Computed properties of NiAgRh5 (R3m)

This crystal was modelled from NiAgCu5 (R3m; itself made from Cu by substitution) by replacing Cu by Rh.

The geometry is from r2SCAN (our DFT code, 500 eV cutoff) under symmetry constraints. Values from PBEsol (our DFT code) and the machine-learned potential PET-OMat-S follow a separate relaxation.

Computing times, on virtual CPUs of a shared AMD EPYC server
Method | k-points | One run
r2SCAN (our DFT code) | 16×16×16 | 3.7 min on 16 CPUs
r2SCAN (VASP) | 16×16×16 | not given
PBEsol (our DFT code) | 16×16×16 | 1.8 min on 8 CPUs
PET-OMat-S | n/a | under 1 s on 1 CPU
One run is the wall time to compute the 7-atom cell from scratch, at fixed geometry with those k-points, plus any analysis of its bands, orbitals and charges, which differs between methods.

r2SCAN tends to overstate a metal's moments. The density of states is a broadened average over interpolated bands, and can be 20% or more from the value at the Fermi level itself. Bulk NiAgRh5 was computed with parallel spins. At its relaxed geometry under PBEsol, one antiparallel start ends within 15 meV per magnetic atom, so the true order is left open. That test may not hold for r2SCAN, which finds much larger moments.

The crystal is trigonal, R3m (No. 160, hexagonal axes), with a = 2.694 Å, c = 46.145 Å. Its sites are Ni 3a (0, 0, 0.9969); Rh 3a (0, 0, 0.4306), 3a (0, 0, 0.1441), 3a (0, 0, 0.8580), 3a (0, 0, 0.5720), 3a (0, 0, 0.2867); Ag 3a (0, 0, 0.7117).

Property | Method and value
Formation energy (eV/atom) | r2SCAN gives 0.091, PBEsol gives 0.089, PET-OMat-S gives 0.087
Spin moment per atom (μB) | r2SCAN gives 0.17, PBEsol gives 0.07
Volume per atom (Å³) | r2SCAN gives 13.82, PBEsol gives 13.53, PET-OMat-S gives 14.12
Bulk modulus (GPa) | PET-OMat-S gives 201
Density of states at E_F (states/eV per atom) | r2SCAN gives 1.11, PBEsol gives 1.30

It has no band gap in r2SCAN, and the states at the Fermi level are mainly Rh d.

At 0 K, PET-OMat-S finds no imaginary vibration at the zone centre. In r2SCAN it is unstable against its elements.